Relaxed structures: HfW5N6

One point defect at a time was put into HfW5N6: W vacancy (site 1 of 3); W vacancy (site 3 of 3); H interstitial. The perfect cell has 36 atoms. Its lattice was held, and the atoms relaxed.

A neutral W vacancy (site 1 of 3) in HfW5N6 (P-31m), 36-atom cell, relaxed in PBE:
{"group": "R-3m", "cell": {"a": 8.643, "c": 17.461}, "sites": [["Hf", "3b", 0, 0, 0.5], ["Hf", "6c", 0, 0, 0.1497], ["N", "18h", 0.0931, 0.5465, 0.5856], ["N", "18h", 0.1077, 0.5539, 0.2544], ["N", "18h", 0.1089, 0.2179, 0.246], ["W", "6c", 0, 0, 0.3265], ["W", "18f", 0, 0.3462, 0], ["W", "18g", 0, 0.3303, 0.5]]}

A neutral W vacancy (site 3 of 3) in HfW5N6 (P-31m), 36-atom cell, relaxed in PBE:
{"group": "R32", "cell": {"a": 8.643, "c": 17.461}, "sites": [["Hf", "9e", 0, 0.6817, 0.5], ["N", "18f", 0.1056, 0.2274, 0.5845], ["N", "18f", 0.108, 0.2212, 0.251], ["N", "18f", 0.1085, 0.8879, 0.9184], ["W", "3a", 0, 0, 0], ["W", "6c", 0, 0, 0.1684], ["W", "6c", 0, 0, 0.3413], ["W", "9d", 0, 0.3361, 0], ["W", "9d", 0, 0.6639, 0], ["W", "9e", 0, 0.3453, 0.5]]}

A neutral H interstitial in HfW5N6 (P-31m), 36-atom cell, relaxed in PBE:
37
Lattice="4.9899 0 5.8204 -2.495 4.3214 5.8204 -2.495 -4.3214 5.8204" pbc="T T T"
W -0.001 -0.002 0.003
Hf -0.006 -0.011 2.92
N -1.656 -2.869 4.391
N 0.837 -1.455 4.393
N -1.679 -0.003 4.393
N 3.301 0.002 4.379
N 0.84 1.454 4.416
N -1.649 2.86 4.379
W -0.007 -2.886 5.823
W -2.496 -1.449 5.823
W 0.011 0.02 5.82
W 2.477 1.44 5.823
W 0.008 2.865 5.823
N -0.806 -1.396 7.182
N 1.68 -0.002 7.247
N -0.842 1.454 7.247
H -1.616 -2.8 8.121
W 0.051 -2.887 8.742
W -2.525 -1.399 8.742
W 2.493 -1.436 8.731
Hf -0.006 -0.01 8.727
W -2.49 1.441 8.731
W 2.488 1.422 8.731
W -0.013 2.866 8.731
N 0.839 -1.464 10.205
N -1.688 -0.006 10.205
N 0.838 1.451 10.207
W -0.001 -0.001 11.641
W 2.487 1.442 11.639
W 0.005 2.875 11.639
N 1.593 -2.879 13.028
N -3.29 -0.06 13.028
N -0.843 -1.461 13.073
N 1.677 0.008 13.066
N -0.832 1.456 13.066
N 1.651 2.86 13.076
Hf -0.004 -0.007 14.549
